In4Pd6SnPb (C2/m)

In4Pd6SnPb was derived from Mg2Pd3Sn (P-3m1) by replacing 50% of the Sn by Pb in an ordered pattern, then replacing Mg by In.

Structure relaxed by r2SCAN in a DFT program. Relaxed separately: the hybrid HSE06, PBEsol and the machine-learned potential PET-OMat-S.

Computing times, on virtual CPUs of a shared AMD EPYC server
Method | k-points | One run
r2SCAN | 8×8×8 | 2.4 min on 2 CPUs
PBEsol | 8×8×8 | 2.1 min on 2 CPUs
r2SCAN+rVV10 | 8×8×8 | 83 s on 6 CPUs
HISS | 8×8×8 | 2 min on 16 CPUs
HSE06 | 8×8×8 | 1.9 min on 16 CPUs
PET-OMat-S | n/a | under 1 s on 1 CPU
One run is the wall time to compute the 12-atom cell from scratch, at fixed geometry with those k-points, plus any analysis of its bands, orbitals and charges, which differs between methods.

HSE06 tends to make a metal's bands too wide and its moments too large, so a GGA is often nearer to measurement. The density of states is a broadened average over interpolated bands, and can be 20% or more from the value at the Fermi level itself.

Method | Formation energy (eV/atom) | Volume per atom (Å³) | Bulk modulus (GPa) | Density of states within 0.4 eV of E_F (states/eV per atom)
r2SCAN | −0.454 | 18.16 | n/a | 0.30
HSE06 | −0.616 | 18.13 | n/a | 0.24
PBEsol | −0.443 | 17.77 | n/a | 0.32
PET-OMat-S | −0.418 | 18.89 | 94 | n/a

It has no band gap in r2SCAN. It has none in HISS or HSE06 either.

At 0 K, PET-OMat-S finds no imaginary vibration in a supercell of 24 atoms.

The crystal is monoclinic (C2/m). Its primitive cell in fractional coordinates:
a, b, c = 4.648, 7.38, 7.454 Å; α, β, γ = 66.88°, 108.17°, 108.35°
In 0.0773 0.408 0.7466
In 0.5796 0.9151 0.244
In 0.9204 0.5849 0.256
In 0.4227 0.092 0.7534
Pd 0.9887 0.988 0.9893
Pd 0.5113 0.512 0.5107
Pd 0.3309 0.6788 0.983
Pd 0.8327 0.1485 0.5169
Pd 0.6673 0.3515 0.9831
Pd 0.1691 0.8212 0.517
Pb 0.25 0.25 0.25
Sn 0.75 0.75 0.75